Relaxed structures: Fe2P2O7

In Fe2P2O7, a fraction x of the Fe atoms was replaced by Zn. Every composition used one cell of 11 atoms with 2 of these sites, and the atoms and the lattice relaxed.

Fe2P2O7 (C2/m), spin-polarized, relaxed in GAM (VASP):
{"group": "C2/m", "cell": {"a": 6.643, "b": 8.294, "c": 4.69, "beta": 102.14}, "sites": [["Fe", "4h", 0, 0.3281, 0.5], ["O", "2a", 0, 0, 0], ["O", "4i", 0.1305, 0.5, 0.8081], ["O", "8j", 0.2233, 0.1522, 0.7227], ["P", "4i", 0.2123, 0, 0.9018]]}

ZnFeP2O7 (P1), spin-polarized, relaxed in GAM (VASP):
11
Lattice="4.6474 -0.0314 -0.1693 -0.8928 5.065 0.0274 -0.963 -1.3907 5.6186" pbc="T T T"
O 0.019 0.006 0
O 2.974 1.771 0.324
P 3.876 0.72 0.983
Fe 1.604 2.907 1.541
O 3.07 -0.308 1.746
O 0.308 1.402 2.03
O 2.482 2.222 3.461
O -0.275 3.946 3.702
Zn 1.153 0.759 3.986
P -1.075 2.923 4.477
O -0.177 1.866 5.135

ZnFeP2O7 (P1), spin-polarized, relaxed in HSE06 (our DFT code):
11
Lattice="4.5969 -0.0346 -0.15 -0.8869 5.0292 0.0289 -0.9318 -1.3746 5.4933" pbc="T T T"
O -0.866 5.016 0.044
O 2.943 1.767 0.316
P 3.823 0.721 0.992
Fe 1.586 2.891 1.517
O 3.005 -0.286 1.752
O 0.301 1.404 2.012
O 2.471 2.2 3.379
O -0.243 3.924 3.605
Zn 1.164 0.747 3.885
P -1.038 2.898 4.368
O -0.141 1.847 5.02

Zn2P2O7 (C2/m), unstable to distortion according to a learned potential, relaxed in GAM (VASP):
{"group": "C2/m", "cell": {"a": 6.714, "b": 8.426, "c": 4.579, "beta": 105.49}, "sites": [["O", "2a", 0, 0, 0], ["O", "4i", 0.1224, 0.5, 0.7886], ["O", "8j", 0.2176, 0.1504, 0.7256], ["P", "4i", 0.211, 0, 0.9082], ["Zn", "4h", 0, 0.3099, 0.5]]}
